Ba2MoO5 (I4mm)

The starting structure is a calculated one from the Alexandria database (agm003478545).

Method
HSE06: hybrid DFT (VASP), gave the structure
G0W0@HSE06: many-body GW (VASP), at the HSE06 geometry
r2SCAN: meta-GGA DFT (VASP), relaxed for itself

Computing times, on virtual CPUs of a shared AMD EPYC server
Method | k-points | One run
HSE06 (VASP) | 3×3×3 | not given
r2SCAN (VASP) | 6×6×6 | not given
TPSS (Quantum ESPRESSO) | 6×6×6 | 9 min on 6 CPUs
DD-r2SCANH (VASP) | 3×3×3 | not given
G0W0@HSE06 (VASP) | 2×2×2 | not given
QSGW (VASP) | 2×2×2 | not given
G0W0+BSE (VASP) | 5×5×5 | not given
One run is the wall time to compute the 8-atom cell from scratch, at fixed geometry with those k-points, plus any analysis of its bands, orbitals and charges, which differs between methods. One run of DD-r2SCANH (VASP) leaves out the run for its permittivity. Semilocal runs correct the energies, forces and stresses of HSE06 (VASP) for a coarse k-mesh, and a single run's time leaves them out. The time of a method with +BSE in its name includes its semilocal bands and screening, but not the run whose gap it borrows.

A machine-learned potential finds that this structure, once disturbed, distorts and gains at least 26 meV per atom. The G0W0@HSE06 k-mesh misses a band edge, which was reached by a step of 0.11 eV along the r2SCAN bands. The HSE06 k-mesh is coarse, which can put its gap about 0.05 eV off.

Structure
The crystal is tetragonal (I4mm). Its primitive cell in extended XYZ format, in Å:
8
Lattice="-3.0852 3.0852 3.9502 3.0852 -3.0852 3.9502 3.0852 3.0852 -3.9502" pbc="T T T"
O 0 0 4.222
O 1.81 -1.81 2.507
O 1.275 1.275 -1.443
O -1.81 1.81 2.507
O 1.81 1.81 2.507
Mo 0 0 5.964
Ba 3.085 0 3.918
Ba 0 3.085 3.918

Stability
At 0 K, the machine-learned potential MACE-MPA-0+D3(BJ) finds it unstable against strain.

Properties
Band gap (eV): HSE06 gives 4.70, G0W0@HSE06 gives 5.44, r2SCAN gives 3.39
Formation energy (eV/atom): HSE06 gives −2.585, r2SCAN gives −2.772
Volume per atom (Å³): HSE06 gives 18.80, r2SCAN gives 18.33
Harmonic-mean electron mass (m_e): HSE06 gives 3.112, r2SCAN gives 2.580

In HSE06 the gap is indirect. QSGW tends to overestimate gaps. The self-consistent QSGW in the program VASP gives a band gap of 6.17 eV. Excitons were added by the Bethe-Salpeter equation (G0W0+BSE, in VASP), on r2SCAN bands moved rigidly to the gap of G0W0@HSE06. In tests, such excitons' binding energies lay 10 to 90% above those of published calculations. The ions are held still. In a polar crystal their screening weakens the real binding, at times severalfold if it is well under 1 eV. The equation's k-mesh and limited bands can put its refractive index 5% off, or 10% near the absorption edge. Too narrow a borrowed gap puts the excitons too low by as much, and an index too high. In G0W0+BSE, the lowest direct exciton's binding energy is 1.93 eV, the lowest bright exciton's energy is 3.60 eV and the mean refractive index at 589 nm is 1.89. The binding energy counts from the smallest direct gap, and that exciton is bright.

Experiment
A sample of this composition has been made, with a cell that fits Pnma (van Hattem et al., 2025).